Relaxed structures: ZrTaSnSe6

One point defect at a time was put into ZrTaSnSe6: Sn-on-Zr antisite; Se interstitial. The perfect cell has 36 atoms. Its lattice was held, and the atoms relaxed.

ZrTaSnSe6 (P3m1), relaxed in rev-vdW-DF2 (VASP):
{"group": "P3m1", "cell": {"a": 3.701, "c": 18.483}, "sites": [["Se", "1b", "1/3", "2/3", 0.0854], ["Se", "1b", "1/3", "2/3", 0.4248], ["Se", "1b", "1/3", "2/3", 0.7519], ["Se", "1c", "2/3", "1/3", 0.2459], ["Se", "1c", "2/3", "1/3", 0.5826], ["Se", "1c", "2/3", "1/3", 0.9094], ["Sn", "1a", 0, 0, 0.3352], ["Ta", "1a", 0, 0, 0.6673], ["Zr", "1a", 0, 0, 0.9975]]}

A neutral Sn-on-Zr antisite in ZrTaSnSe6 (P3m1), 36-atom cell, relaxed in r2SCAN+D3(BJ) (VASP):
{"group": "P3m1", "cell": {"a": 7.405, "c": 18.607}, "sites": [["Se", "1b", "1/3", "2/3", 0.249], ["Se", "1b", "1/3", "2/3", 0.584], ["Se", "1b", "1/3", "2/3", 0.9111], ["Se", "1c", "2/3", "1/3", 0.0837], ["Se", "1c", "2/3", "1/3", 0.4229], ["Se", "1c", "2/3", "1/3", 0.7497], ["Se", "3d", 0.1666, 0.3333, 0.4226], ["Se", "3d", 0.1667, 0.3334, 0.7496], ["Se", "3d", 0.1682, 0.3363, 0.0842], ["Se", "3d", 0.3333, 0.1667, 0.5841], ["Se", "3d", 0.3337, 0.1669, 0.2492], ["Se", "3d", 0.3376, 0.1688, 0.9102], ["Sn", "1a", 0, 0, 0.3355], ["Sn", "1a", 0, 0, 0.9967], ["Sn", "3d", 0.5001, 0.0003, 0.3358], ["Ta", "1a", 0, 0, 0.6669], ["Ta", "3d", 0.0002, 0.5001, 0.6669], ["Zr", "3d", 0.0002, 0.5001, 0.9976]]}

A neutral Sn-on-Zr antisite in ZrTaSnSe6 (P3m1), 36-atom cell, relaxed in rev-vdW-DF2 (VASP):
{"group": "P3m1", "cell": {"a": 7.401, "c": 18.483}, "sites": [["Se", "1b", "1/3", "2/3", 0.2465], ["Se", "1b", "1/3", "2/3", 0.5821], ["Se", "1b", "1/3", "2/3", 0.9093], ["Se", "1c", "2/3", "1/3", 0.0854], ["Se", "1c", "2/3", "1/3", 0.4258], ["Se", "1c", "2/3", "1/3", 0.7515], ["Se", "3d", 0.1666, 0.3332, 0.4254], ["Se", "3d", 0.1667, 0.3335, 0.7514], ["Se", "3d", 0.1695, 0.3389, 0.0862], ["Se", "3d", 0.3333, 0.1666, 0.5822], ["Se", "3d", 0.3338, 0.1669, 0.2467], ["Se", "3d", 0.3417, 0.1708, 0.908], ["Sn", "1a", 0, 0, 0.3355], ["Sn", "1a", 0, 0, 0.9961], ["Sn", "3d", 0.5002, 0.0004, 0.3359], ["Ta", "1a", 0, 0, 0.6669], ["Ta", "3d", 0.0001, 0.5001, 0.6668], ["Zr", "3d", 0.0003, 0.5002, 0.9977]]}

A neutral Se interstitial in ZrTaSnSe6 (P3m1), 36-atom cell, relaxed in r2SCAN+D3(BJ) (VASP):
37
Lattice="7.4046 0 0 -3.7023 6.4125 0 0 0 18.6068" pbc="T T T"
Zr 0 0.463 0.207
Se 3.702 2.309 1.242
Se -1.747 5.487 1.375
Se 1.747 5.487 1.375
Se -1.156 2.233 1.902
Se 1.156 2.233 1.902
Se 3.702 4.039 4.728
Se 1.875 0.779 4.802
Se 5.53 0.779 4.802
Se 0 4.07 4.768
Sn 1.852 2.964 6.342
Sn 5.552 2.964 6.342
Sn 3.702 6.164 6.395
Sn 0 6.166 6.454
Se 0 1.923 7.967
Se 3.702 1.944 7.986
Se -1.867 5.089 8.008
Se 1.867 5.089 8.008
Se 1.853 1.076 10.842
Se 5.551 1.076 10.842
Se 0 4.28 10.854
Se 3.702 4.276 10.855
Ta 0 0.015 12.371
Ta 3.702 0.016 12.383
Ta -1.85 3.207 12.382
Ta 1.85 3.207 12.382
Se 0 2.144 13.913
Se 3.702 2.152 13.927
Se -1.853 5.361 13.907
Se 1.853 5.361 13.907
Se 0 4.425 16.728
Se 1.741 1.249 16.849
Se 5.663 1.249 16.849
Se 3.702 4.682 16.793
Zr -1.954 3.507 18.234
Zr 1.954 3.507 18.234
Zr 3.702 0.18 18.262

A neutral Se interstitial in ZrTaSnSe6 (P3m1), 36-atom cell, relaxed in rev-vdW-DF2 (VASP):
37
Lattice="7.4015 0 0 -3.7007 6.4099 0 0 0 18.4831" pbc="T T T"
Zr 0 0.46 0.187
Se 3.701 2.301 1.258
Se -1.745 5.478 1.394
Se 1.745 5.478 1.394
Se -1.169 2.216 1.922
Se 1.169 2.216 1.922
Se 3.701 4.049 4.639
Se 1.884 0.761 4.736
Se 5.518 0.761 4.736
Se 0 4.095 4.69
Sn 1.851 2.967 6.281
Sn 5.551 2.967 6.281
Sn 3.701 6.165 6.368
Sn 0 6.168 6.453
Se 0 1.941 7.957
Se 3.701 1.97 7.983
Se -1.872 5.08 8.017
Se 1.872 5.08 8.017
Se 1.853 1.081 10.729
Se 5.548 1.081 10.729
Se 0 4.285 10.749
Se 3.701 4.279 10.752
Ta 0 0.025 12.285
Ta 3.701 0.027 12.298
Ta -1.849 3.204 12.297
Ta 1.849 3.204 12.297
Se -1.853 5.366 13.842
Se 1.853 5.366 13.842
Se 0 2.148 13.854
Se 3.701 2.158 13.869
Se 0 4.419 16.58
Se 3.701 4.675 16.645
Se 1.745 1.24 16.701
Se 5.657 1.24 16.701
Zr 3.701 0.164 18.14
Zr -1.952 3.497 18.107
Zr 1.952 3.497 18.107
